Relaxed structures: FeGe

Films of FeGe with (10-10) faces were cut to different thicknesses. Each has the bulk's composition, and bare surfaces. The in-plane lattice was held at the bulk's, and all atoms relaxed.

The (10-10) surface of FeGe (P6/mmm), 5.7 Å film, spin-polarized, relaxed in PBE (GPAW):
8
Lattice="4.9691 0 0 0 4.0579 0 0 0 17.2954" pbc="T T F"
Ge 2.485 0 6.467
Fe 0 0 6.557
Ge 0 2.029 7.834
Fe 1.242 0 8.648
Fe 3.727 0 8.648
Ge 2.485 2.029 9.462
Fe 2.485 0 10.738
Ge 0 0 10.829

The (10-10) surface of FeGe (P6/mmm), 10.0 Å film, spin-polarized, relaxed in PBE (GPAW):
14
Lattice="4.9691 0 0 0 4.0579 0 0 0 21.5909" pbc="T T F"
Ge 2.485 0 6.447
Fe 0 0 6.558
Ge 0 2.029 7.802
Fe 1.251 0 8.641
Fe 3.719 0 8.641
Ge 2.485 2.029 9.336
Ge 0 0 10.795
Fe 2.485 0 10.795
Ge 2.485 2.029 12.255
Fe 1.251 0 12.95
Fe 3.719 0 12.95
Ge 0 2.029 13.788
Fe 0 0 15.033
Ge 2.485 0 15.144

The (10-10) surface of FeGe (P6/mmm), 14.3 Å film, spin-polarized, relaxed in PBE (GPAW):
20
Lattice="4.9691 0 0 0 4.0579 0 0 0 25.8863" pbc="T T F"
Ge 2.485 0 6.441
Fe 0 0 6.554
Ge 0 2.029 7.8
Fe 1.252 0 8.636
Fe 3.717 0 8.636
Ge 2.485 2.029 9.327
Ge 0 0 10.78
Fe 2.485 0 10.799
Ge 2.485 2.029 12.229
Fe 1.242 0 12.943
Fe 3.727 0 12.943
Ge 0 2.029 13.658
Fe 0 0 15.087
Ge 2.485 0 15.107
Ge 0 2.029 16.559
Fe 1.232 0 17.25
Fe 3.737 0 17.25
Ge 2.485 2.029 18.086
Fe 2.485 0 19.332
Ge 0 0 19.445
